Relaxed structures: GeP

A second layer was laid on a sheet of GeP, in different stackings. The atoms and the in-plane lattice relaxed, and the threefold axis kept the layers from sliding.

A sheet of GeP, relaxed in HSE06+D3 (VASP):
4
Lattice="-1.8084 3.1322 0 -1.8084 -3.1322 0 0 0 17.64" pbc="T T F"
P -1.808 -1.044 6.555
Ge 0 0 7.596
Ge 0 0 10.044
P -1.808 1.044 11.085

A sheet of GeP, relaxed in rVV10 (VASP):
4
Lattice="-1.8426 3.1915 0 -1.8426 -3.1915 0 0 0 17.64" pbc="T T F"
P -1.843 -1.064 6.499
Ge 0 0 7.568
Ge 0 0 10.072
P -1.843 1.064 11.141

A sheet of GeP, relaxed in r2SCAN+D3(BJ) (our DFT code):
4
Lattice="-1.8096 3.1343 0 -1.8096 -3.1343 0 0 0 17.64" pbc="T T F"
P -1.81 -1.045 6.554
Ge 0 0 7.599
Ge 0 0 10.041
P -1.81 1.045 11.086

A sheet of GeP, relaxed in LDA (our DFT code):
4
Lattice="-1.7932 3.1059 0 -1.7932 -3.1059 0 0 0 17.64" pbc="T T F"
P -1.793 -1.035 6.553
Ge 0 0 7.608
Ge 0 0 10.032
P -1.793 1.035 11.087

A sheet of GeP, two layers, parallel, P over Ge, relaxed in HSE06+D3 (VASP):
8
Lattice="-1.8082 3.1318 0 -1.8082 -3.1318 0 0 0 25.1437" pbc="T T F"
P -1.808 1.044 6.375
Ge -1.808 -1.044 7.416
Ge -1.808 -1.044 9.864
P 0 0 10.903
P -1.808 -1.044 14.241
Ge 0 0 15.28
Ge 0 0 17.727
P -1.808 1.044 18.768

A sheet of GeP, two layers, parallel, P over Ge, relaxed in rVV10 (VASP):
8
Lattice="-1.8451 3.1958 0 -1.8451 -3.1958 0 0 0 25.1437" pbc="T T F"
P -1.845 1.065 6.403
Ge -1.845 -1.065 7.471
Ge -1.845 -1.065 9.977
P 0 0 11.046
P -1.845 -1.065 14.098
Ge 0 0 15.167
Ge 0 0 17.672
P -1.845 1.065 18.74

A sheet of GeP, two layers, parallel, P over Ge, relaxed in r2SCAN+D3(BJ) (our DFT code):
8
Lattice="-1.8101 3.1351 0 -1.8101 -3.1351 0 0 0 25.1437" pbc="T T F"
P -1.81 1.045 6.474
Ge -1.81 -1.045 7.517
Ge -1.81 -1.045 9.959
P 0 0 11.002
P -1.81 -1.045 14.142
Ge 0 0 15.185
Ge 0 0 17.627
P -1.81 1.045 18.67

A sheet of GeP, two layers, parallel, P over Ge, relaxed in LDA (our DFT code):
8
Lattice="-1.7958 3.1104 0 -1.7958 -3.1104 0 0 0 25.1437" pbc="T T F"
P -1.796 1.037 6.628
Ge -1.796 -1.037 7.682
Ge -1.796 -1.037 10.108
P 0 0 11.168
P -1.796 -1.037 13.975
Ge 0 0 15.036
Ge 0 0 17.462
P -1.796 1.037 18.515

A sheet of GeP, two layers, parallel, P over P, relaxed in HSE06+D3 (VASP):
8
Lattice="-1.8072 3.1301 0 -1.8072 -3.1301 0 0 0 25.8437" pbc="T T F"
P -1.807 1.043 6.383
Ge -1.807 -1.043 7.424
Ge -1.807 -1.043 9.871
P 0 0 10.912
P 0 0 14.932
Ge -1.807 1.043 15.972
Ge -1.807 1.043 18.419
P -1.807 -1.043 19.461

A sheet of GeP, two layers, parallel, P over P, relaxed in rVV10 (VASP):
8
Lattice="-1.8423 3.191 0 -1.8423 -3.191 0 0 0 25.8437" pbc="T T F"
P -1.842 1.064 6.384
Ge -1.842 -1.064 7.454
Ge -1.842 -1.064 9.959
P 0 0 11.031
P 0 0 14.813
Ge -1.842 1.064 15.884
Ge -1.842 1.064 18.389
P -1.842 -1.064 19.459

A sheet of GeP, two layers, parallel, P over P, relaxed in r2SCAN+D3(BJ) (our DFT code):
8
Lattice="-1.8087 3.1327 0 -1.8087 -3.1327 0 0 0 25.8437" pbc="T T F"
P -1.809 1.044 6.42
Ge -1.809 -1.044 7.464
Ge -1.809 -1.044 9.907
P 0 0 10.951
P 0 0 14.893
Ge -1.809 1.044 15.937
Ge -1.809 1.044 18.379
P -1.809 -1.044 19.424

A sheet of GeP, two layers, parallel, P over P, relaxed in LDA (our DFT code):
8
Lattice="-1.7934 3.1062 0 -1.7934 -3.1062 0 0 0 25.8437" pbc="T T F"
P -1.793 1.035 6.473
Ge -1.793 -1.035 7.528
Ge -1.793 -1.035 9.953
P 0 0 11.01
P 0 0 14.834
Ge -1.793 1.035 15.891
Ge -1.793 1.035 18.315
P -1.793 -1.035 19.37

A sheet of GeP, two layers, parallel, P over a deeper P, relaxed in HSE06+D3 (VASP):
8
Lattice="-1.8087 3.1327 0 -1.8087 -3.1327 0 0 0 25.1437" pbc="T T F"
P -1.809 1.044 6.329
Ge -1.809 -1.044 7.369
Ge -1.809 -1.044 9.817
P 0 0 10.855
P -1.809 1.044 14.289
Ge -1.809 -1.044 15.327
Ge -1.809 -1.044 17.774
P 0 0 18.815

A sheet of GeP, two layers, parallel, P over a deeper P, relaxed in rVV10 (VASP):
8
Lattice="-1.8501 3.2045 0 -1.8501 -3.2045 0 0 0 25.1437" pbc="T T F"
P -1.85 1.068 6.503
Ge -1.85 -1.068 7.567
Ge -1.85 -1.068 10.074
P 0 0 11.136
P -1.85 1.068 14.008
Ge -1.85 -1.068 15.07
Ge -1.85 -1.068 17.577
P 0 0 18.641

A sheet of GeP, two layers, parallel, P over a deeper P, relaxed in r2SCAN+D3(BJ) (our DFT code):
8
Lattice="-1.8124 3.1392 0 -1.8124 -3.1392 0 0 0 25.1437" pbc="T T F"
P -1.812 1.046 6.505
Ge -1.812 -1.046 7.547
Ge -1.812 -1.046 9.99
P 0 0 11.029
P -1.812 1.046 14.115
Ge -1.812 -1.046 15.153
Ge -1.812 -1.046 17.597
P 0 0 18.638

A sheet of GeP, two layers, turned 180°, P over Ge, relaxed in HSE06+D3 (VASP):
8
Lattice="-1.8084 3.1323 0 -1.8084 -3.1323 0 0 0 25.1437" pbc="T T F"
P -1.808 1.044 6.384
Ge -1.808 -1.044 7.425
Ge -1.808 -1.044 9.872
P 0 0 10.91
P -1.808 -1.044 14.234
Ge -1.808 1.044 15.272
Ge -1.808 1.044 17.719
P 0 0 18.76

A sheet of GeP, two layers, turned 180°, P over Ge, relaxed in rVV10 (VASP):
8
Lattice="-1.8467 3.1985 0 -1.8467 -3.1985 0 0 0 25.1437" pbc="T T F"
P -1.847 1.066 6.439
Ge -1.847 -1.066 7.506
Ge -1.847 -1.066 10.01
P 0 0 11.079
P -1.847 -1.066 14.067
Ge -1.847 1.066 15.132
Ge -1.847 1.066 17.638
P 0 0 18.705

A sheet of GeP, two layers, turned 180°, P over Ge, relaxed in r2SCAN+D3(BJ) (our DFT code):
8
Lattice="-1.811 3.1368 0 -1.811 -3.1368 0 0 0 25.1437" pbc="T T F"
P -1.811 1.046 6.497
Ge -1.811 -1.046 7.54
Ge -1.811 -1.046 9.981
P 0 0 11.023
P -1.811 -1.046 14.122
Ge -1.811 1.046 15.161
Ge -1.811 1.046 17.604
P 0 0 18.647

A sheet of GeP, two layers, turned 180°, P over Ge, relaxed in LDA (our DFT code):
8
Lattice="-1.7993 3.1165 0 -1.7993 -3.1165 0 0 0 25.1437" pbc="T T F"
P -1.799 1.039 6.723
Ge -1.799 -1.039 7.773
Ge -1.799 -1.039 10.199
P 0 0 11.26
P -1.799 -1.039 13.89
Ge -1.799 1.039 14.942
Ge -1.799 1.039 17.369
P 0 0 18.419
